Crystal record: GdNi4Ga4Al4 (I4/mmm)

The starting structure is that of HoFe4Al8 (I4/mmm), with Ho replaced by Gd, Fe replaced by Ni, and the Al on one of its sites replaced by Ga.

Method
VASP relaxed the atoms and the lattice in PBE+U, with PBE PAW potentials (Al, Ni_pv, Ga_d, Gd), a 520 eV cutoff, Gaussian smearing of 0.1 eV, U = 6 eV on Gd f and 6×6×6 k-points along the computed cell's own vectors. The spins are collinear and spin–orbit coupling is left out, so no moment has an orbital part. An atom's moment is the part within a sphere round it, so the atoms' moments needn't add up to the cell's. In a test, a search of spin orders like the one below ended with antiparallel spins for three in four known antiferromagnets, and with parallel ones for seven in eight ferromagnets.

Computing times, on virtual CPUs of a shared server
Method | k-points | Work | Runs | Total CPU time
PBE+U (VASP) | 6×6×6 | 1 cell of 13 atoms, relaxed | 6 | 17 h
A total includes any relaxation, mostly from another method's geometry, and further runs for band edges, spin states, other properties or references, whose cells and meshes can differ.

The PBE+U formation energy is against the pure elements, each relaxed by the same method, and has no fitted corrections. In a test on known compounds, such values lay typically 0.05 eV per atom from measured enthalpies, and over 0.18 in one case of ten. It doesn't show whether the crystal is stable against other compounds.

Structure
The crystal is tetragonal, I4/mmm (No. 139), with a = 8.638 Å, c = 5.072 Å. These and the sites are of the conventional cell, and the computed one has 13 atoms.

Element | Site | Position | Spin moment in PBE+U (μB)
Al | 8i | 0, 0.3442, 0 | 0.00
Ni | 8f | 1/4, 1/4, 1/4 | 0.01
Ga | 8j | 0, 0.2240, 1/2 | 0.00
Gd | 2a | 0, 0, 0 | 6.92

Results
Property | Method and value
Net spin moment of the 13-atom cell | PBE+U gives 7.19 μB
Formation energy | PBE+U gives −0.494 eV/atom
Volume | PBE+U gives 14.56 Å³ per atom

In PBE+U the state given has parallel spins, and no gap or one of under 0.1 eV. Its spins started with sizes of 1.5 μB on Ni and 7 μB on Gd. The crystal was first relaxed from a start with the spin of Gd opposed to those of the 3d metals, and two other patterns of signs were then tried at that geometry. The first state is the one given. The nearest other had antiparallel spins that cancel, and lay within 1 meV per atom of Gd of it, above or below. So small a difference leaves the true order open. The relaxation kept the symmetry of the atoms and their starting spins. Any distortions of under 0.02 Å were then averaged out.